Sn5Te6 (R-3m)

The starting structure is a calculated one, made by putting other elements into a structure from the Materials Project or the Crystallography Open Database and relaxing it with the learned potential PET-OMat.

Method
The geometry is from r2SCAN+rVV10 (VASP, 450 eV cutoff) under symmetry constraints. Values from rev-vdW-DF2 (VASP) follow a separate relaxation.

Computing times, on virtual CPUs of a shared Intel Xeon server
Method | k-points | One run
r2SCAN+rVV10 (VASP) | 7×7×7 | 6.2 min on 16 CPUs
rev-vdW-DF2 (VASP) | 7×7×7 | 4.4 min on 8 CPUs
SCAN+rVV10 (VASP) | 7×7×7 | 7.9 min on 6 CPUs
SCAN (VASP) | 7×7×7 | 23 min on 2 CPUs
One run is the wall time to compute the 11-atom cell from scratch, at fixed geometry with those k-points, plus any analysis of its bands, orbitals and charges, which differs between methods.

The density of states is a broadened average over interpolated bands, and can be 20% or more from the value at the Fermi level itself.

Structure
The crystal is trigonal (R-3m). Its primitive cell in POSCAR format:
Sn5Te6
1.0
2.1789 3.774 0
-2.1789 3.774 0
0 -2.516 21.3029
Sn Te
5 6
Direct
0 0 0
0.2744 0.2744 0.8232
0.7256 0.7256 0.1768
0.4523 0.4523 0.3568
0.5477 0.5477 0.6432
0.0857 0.0857 0.2571
0.9143 0.9143 0.7429
0.1896 0.1896 0.5689
0.8104 0.8104 0.4311
0.3618 0.3618 0.0854
0.6382 0.6382 0.9146

Properties
Formation energy (eV/atom): r2SCAN+rVV10 gives −0.267, rev-vdW-DF2 gives −0.269
Volume per atom (Å³): r2SCAN+rVV10 gives 31.85, rev-vdW-DF2 gives 32.16
Density of states within 0.4 eV of E_F (states/eV per atom): r2SCAN+rVV10 gives 0.42, rev-vdW-DF2 gives 0.48

It has no band gap in r2SCAN+rVV10, and the states at the Fermi level are mainly Te p and Sn s.